Relaxed structures: HfTi2Si3C6

The amount of B in HfTi2Si3C6 was varied, by putting it in place of one C atom (next to 3 Si and 1 Ti) in cells of 36 and 12 atoms. In each cell the atoms and the lattice relaxed.

B substituting for C (next to 3 Si and 1 Ti) in HfTi2Si3C6 (P31m), 5.56% B, spin-polarized, relaxed in r2SCAN (VASP):
{"group": "R3", "cell": {"a": 9.907, "c": 15.509}, "sites": [["B", "3a", 0, 0, 0.1962], ["C", "3a", 0, 0, 0.5203], ["C", "3a", 0, 0, 0.8537], ["C", "9b", 0.0044, 0.67, 0.5206], ["C", "9b", 0.0044, 0.3346, 0.5273], ["C", "9b", 0.2151, 0.1163, 0.0098], ["C", "9b", 0.2164, 0.767, 0.0091], ["C", "9b", 0.2164, 0.7664, 0.3419], ["Hf", "9b", 0.0003, 0.3329, 0.7158], ["Si", "9b", 0.2147, 0.7802, 0.888], ["Si", "9b", 0.22, 0.1127, 0.5553], ["Si", "9b", 0.2202, 0.1125, 0.8893], ["Ti", "3a", 0, 0, 0.0541], ["Ti", "3a", 0, 0, 0.3834], ["Ti", "3a", 0, 0, 0.7174], ["Ti", "9b", 0, 0.6671, 0.7179]]}

B substituting for C (next to 3 Si and 1 Ti) in HfTi2Si3C6 (P31m), 5.56% B, spin-polarized, relaxed in PBE (GPAW):
{"group": "R3", "cell": {"a": 9.962, "c": 15.578}, "sites": [["B", "3a", 0, 0, 0.1974], ["C", "3a", 0, 0, 0.5201], ["C", "3a", 0, 0, 0.8535], ["C", "9b", 0.0044, 0.6701, 0.5205], ["C", "9b", 0.0044, 0.3345, 0.5276], ["C", "9b", 0.2142, 0.1166, 0.0102], ["C", "9b", 0.2159, 0.7654, 0.342], ["C", "9b", 0.2159, 0.766, 0.0092], ["Hf", "9b", 0.0004, 0.3329, 0.7155], ["Si", "9b", 0.2146, 0.7801, 0.8876], ["Si", "9b", 0.2199, 0.1128, 0.5549], ["Si", "9b", 0.2199, 0.1125, 0.8891], ["Ti", "3a", 0, 0, 0.0552], ["Ti", "3a", 0, 0, 0.3833], ["Ti", "3a", 0, 0, 0.7172], ["Ti", "9b", 0.0001, 0.6671, 0.7179]]}

B substituting for C (next to 3 Si and 1 Ti) in HfTi2Si3C6 (P31m), 16.7% B, spin-polarized, relaxed in r2SCAN (VASP):
12
Lattice="0 0 5.1094 0 -5.8017 0 5.0244 2.9009 0" pbc="T T T"
C 1.669 -4.734 1.855
C 3.44 -1.98 1.855
C 4.94 0.911 1.855
Hf 1.675 -0.967 2.418
Ti 0 -3.868 2.496
Ti 3.35 1.934 2.462
C 3.35 1.934 4.572
B 0 -3.868 4.707
C 1.675 -0.967 4.677
Si 3.294 -1.995 5.085
Si 1.756 0.949 5.085
Si 4.999 1.046 5.085

B substituting for C (next to 3 Si and 1 Ti) in HfTi2Si3C6 (P31m), 16.7% B, spin-polarized, relaxed in PBE (GPAW) (doubtful):
12
Lattice="0 0 5.0412 0 -5.8708 0 5.0843 2.9354 0" pbc="T T T"
C 1.694 -4.787 1.861
C 3.482 -2.009 1.861
C 4.993 0.925 1.861
Ti 0 -3.914 2.398
Hf 1.695 -0.978 2.355
Ti 3.39 1.957 2.403
C 3.39 1.957 4.528
C 1.695 -0.978 4.639
B 0 -3.914 4.676
Si 3.337 -2.018 5.003
Si 1.774 0.964 5.003
Si 5.058 1.055 5.003
